Relaxed structures: Au

A uniaxial stress strained pure Au along [001]. Positive strain is tensile. The atoms and the rest of the lattice relaxed, so that the only stress is the imposed one.

Au (Fm-3m), relaxed in OFR2 (VASP):
{"group": "Fm-3m", "cell": {"a": 4.095}, "sites": [["Au", "4a", 0, 0, 0]]}

Au (Fm-3m), -3% uniaxial strain along [001], relaxed in r2SCAN (our DFT code) (doubtful: the k-mesh, or the interpolation on it, may be too coarse):
{"group": "I4/mmm", "cell": {"a": 2.96, "c": 3.999}, "sites": [["Au", "2a", 0, 0, 0]]}

Au (Fm-3m), -3% uniaxial strain along [001], relaxed in PBEsol (our DFT code) (doubtful: the k-mesh, or the interpolation on it, may be too coarse):
{"group": "I4/mmm", "cell": {"a": 2.929, "c": 3.959}, "sites": [["Au", "2a", 0, 0, 0]]}

Au (Fm-3m), -3% uniaxial strain along [001], relaxed in WC (Quantum ESPRESSO) (doubtful: the k-mesh, or the interpolation on it, may be too coarse):
{"group": "I4/mmm", "cell": {"a": 2.935, "c": 3.967}, "sites": [["Au", "2a", 0, 0, 0]]}

Au (Fm-3m), -3% uniaxial strain along [001], relaxed in OFR2 (VASP) (doubtful: the k-mesh, or the interpolation on it, may be too coarse):
{"group": "I4/mmm", "cell": {"a": 2.939, "c": 3.972}, "sites": [["Au", "2a", 0, 0, 0]]}

Au (Fm-3m), -3% uniaxial strain along [001], relaxed in r2SCAN+SOC (our DFT code) (doubtful: the k-mesh, or the interpolation on it, may be too coarse):
{"group": "I4/mmm", "cell": {"a": 2.95, "c": 3.987}, "sites": [["Au", "2a", 0, 0, 0]]}

Au (Fm-3m), -3% uniaxial strain along [001], relaxed in HISS (our DFT code):
{"group": "I4/mmm", "cell": {"a": 2.955, "c": 3.999}, "sites": [["Au", "2a", 0, 0, 0]]}

Au (Fm-3m), -3% uniaxial strain along [001], relaxed in HSE06 (our DFT code):
{"group": "I4/mmm", "cell": {"a": 2.958, "c": 4.002}, "sites": [["Au", "2a", 0, 0, 0]]}

Au (Fm-3m), -1.5% uniaxial strain along [001], relaxed in r2SCAN (our DFT code) (doubtful: the k-mesh, or the interpolation on it, may be too coarse):
{"group": "I4/mmm", "cell": {"a": 2.938, "c": 4.061}, "sites": [["Au", "2a", 0, 0, 0]]}

Au (Fm-3m), -1.5% uniaxial strain along [001], relaxed in PBEsol (our DFT code) (doubtful: the k-mesh, or the interpolation on it, may be too coarse):
{"group": "I4/mmm", "cell": {"a": 2.909, "c": 4.021}, "sites": [["Au", "2a", 0, 0, 0]]}

Au (Fm-3m), -1.5% uniaxial strain along [001], relaxed in WC (Quantum ESPRESSO) (doubtful: the k-mesh, or the interpolation on it, may be too coarse):
{"group": "I4/mmm", "cell": {"a": 2.913, "c": 4.028}, "sites": [["Au", "2a", 0, 0, 0]]}

Au (Fm-3m), -1.5% uniaxial strain along [001], relaxed in OFR2 (VASP) (doubtful: the k-mesh, or the interpolation on it, may be too coarse):
{"group": "I4/mmm", "cell": {"a": 2.918, "c": 4.033}, "sites": [["Au", "2a", 0, 0, 0]]}

Au (Fm-3m), -1.5% uniaxial strain along [001], relaxed in r2SCAN+SOC (our DFT code) (doubtful: the k-mesh, or the interpolation on it, may be too coarse):
{"group": "I4/mmm", "cell": {"a": 2.929, "c": 4.048}, "sites": [["Au", "2a", 0, 0, 0]]}

Au (Fm-3m), -1.5% uniaxial strain along [001], relaxed in HISS (our DFT code):
{"group": "I4/mmm", "cell": {"a": 2.934, "c": 4.061}, "sites": [["Au", "2a", 0, 0, 0]]}

Au (Fm-3m), -1.5% uniaxial strain along [001], relaxed in HSE06 (our DFT code):
{"group": "I4/mmm", "cell": {"a": 2.938, "c": 4.064}, "sites": [["Au", "2a", 0, 0, 0]]}

Au (Fm-3m), +1.5% uniaxial strain along [001], relaxed in r2SCAN (our DFT code) (doubtful: the k-mesh, or the interpolation on it, may be too coarse):
{"group": "I4/mmm", "cell": {"a": 2.895, "c": 4.185}, "sites": [["Au", "2a", 0, 0, 0]]}

Au (Fm-3m), +1.5% uniaxial strain along [001], relaxed in PBEsol (our DFT code) (doubtful: the k-mesh, or the interpolation on it, may be too coarse):
{"group": "I4/mmm", "cell": {"a": 2.866, "c": 4.143}, "sites": [["Au", "2a", 0, 0, 0]]}

Au (Fm-3m), +1.5% uniaxial strain along [001], relaxed in WC (Quantum ESPRESSO) (doubtful: the k-mesh, or the interpolation on it, may be too coarse):
{"group": "I4/mmm", "cell": {"a": 2.872, "c": 4.151}, "sites": [["Au", "2a", 0, 0, 0]]}

Au (Fm-3m), +1.5% uniaxial strain along [001], relaxed in OFR2 (VASP) (doubtful: the k-mesh, or the interpolation on it, may be too coarse):
{"group": "I4/mmm", "cell": {"a": 2.874, "c": 4.156}, "sites": [["Au", "2a", 0, 0, 0]]}

Au (Fm-3m), +1.5% uniaxial strain along [001], relaxed in r2SCAN+SOC (our DFT code) (doubtful: the k-mesh, or the interpolation on it, may be too coarse):
{"group": "I4/mmm", "cell": {"a": 2.885, "c": 4.172}, "sites": [["Au", "2a", 0, 0, 0]]}

Au (Fm-3m), +1.5% uniaxial strain along [001], relaxed in HISS (our DFT code):
{"group": "I4/mmm", "cell": {"a": 2.895, "c": 4.184}, "sites": [["Au", "2a", 0, 0, 0]]}

Au (Fm-3m), +1.5% uniaxial strain along [001], relaxed in HSE06 (our DFT code):
{"group": "I4/mmm", "cell": {"a": 2.898, "c": 4.188}, "sites": [["Au", "2a", 0, 0, 0]]}

Au (Fm-3m), +3% uniaxial strain along [001], relaxed in r2SCAN (our DFT code):
{"group": "I4/mmm", "cell": {"a": 2.877, "c": 4.247}, "sites": [["Au", "2a", 0, 0, 0]]}

Au (Fm-3m), +3% uniaxial strain along [001], relaxed in PBEsol (our DFT code):
{"group": "I4/mmm", "cell": {"a": 2.849, "c": 4.204}, "sites": [["Au", "2a", 0, 0, 0]]}

Au (Fm-3m), +3% uniaxial strain along [001], relaxed in WC (Quantum ESPRESSO):
{"group": "I4/mmm", "cell": {"a": 2.855, "c": 4.212}, "sites": [["Au", "2a", 0, 0, 0]]}

Au (Fm-3m), +3% uniaxial strain along [001], relaxed in OFR2 (VASP):
{"group": "I4/mmm", "cell": {"a": 2.857, "c": 4.217}, "sites": [["Au", "2a", 0, 0, 0]]}

Au (Fm-3m), +3% uniaxial strain along [001], relaxed in r2SCAN+SOC (our DFT code):
{"group": "I4/mmm", "cell": {"a": 2.868, "c": 4.233}, "sites": [["Au", "2a", 0, 0, 0]]}

Au (Fm-3m), +3% uniaxial strain along [001], relaxed in HISS (our DFT code):
{"group": "I4/mmm", "cell": {"a": 2.876, "c": 4.246}, "sites": [["Au", "2a", 0, 0, 0]]}

Au (Fm-3m), +3% uniaxial strain along [001], relaxed in HSE06 (our DFT code):
{"group": "I4/mmm", "cell": {"a": 2.879, "c": 4.25}, "sites": [["Au", "2a", 0, 0, 0]]}

Au (Fm-3m), +3% uniaxial strain along [001], other dimensions held, relaxed in r2SCAN (our DFT code):
{"group": "I4/mmm", "cell": {"a": 2.916, "c": 4.247}, "sites": [["Au", "2a", 0, 0, 0]]}

Au (Fm-3m), +3% uniaxial strain along [001], other dimensions held, relaxed in PBEsol (our DFT code):
{"group": "I4/mmm", "cell": {"a": 2.886, "c": 4.204}, "sites": [["Au", "2a", 0, 0, 0]]}

Au (Fm-3m), +3% uniaxial strain along [001], other dimensions held, relaxed in WC (Quantum ESPRESSO):
{"group": "I4/mmm", "cell": {"a": 2.892, "c": 4.212}, "sites": [["Au", "2a", 0, 0, 0]]}

Au (Fm-3m), +3% uniaxial strain along [001], other dimensions held, relaxed in OFR2 (VASP):
{"group": "I4/mmm", "cell": {"a": 2.895, "c": 4.217}, "sites": [["Au", "2a", 0, 0, 0]]}

Au (Fm-3m), +3% uniaxial strain along [001], other dimensions held, relaxed in r2SCAN+SOC (our DFT code):
{"group": "I4/mmm", "cell": {"a": 2.906, "c": 4.233}, "sites": [["Au", "2a", 0, 0, 0]]}

Au (Fm-3m), +3% uniaxial strain along [001], other dimensions held, relaxed in HISS (our DFT code):
{"group": "I4/mmm", "cell": {"a": 2.915, "c": 4.246}, "sites": [["Au", "2a", 0, 0, 0]]}

Au (Fm-3m), +3% uniaxial strain along [001], other dimensions held, relaxed in HSE06 (our DFT code):
{"group": "I4/mmm", "cell": {"a": 2.918, "c": 4.25}, "sites": [["Au", "2a", 0, 0, 0]]}
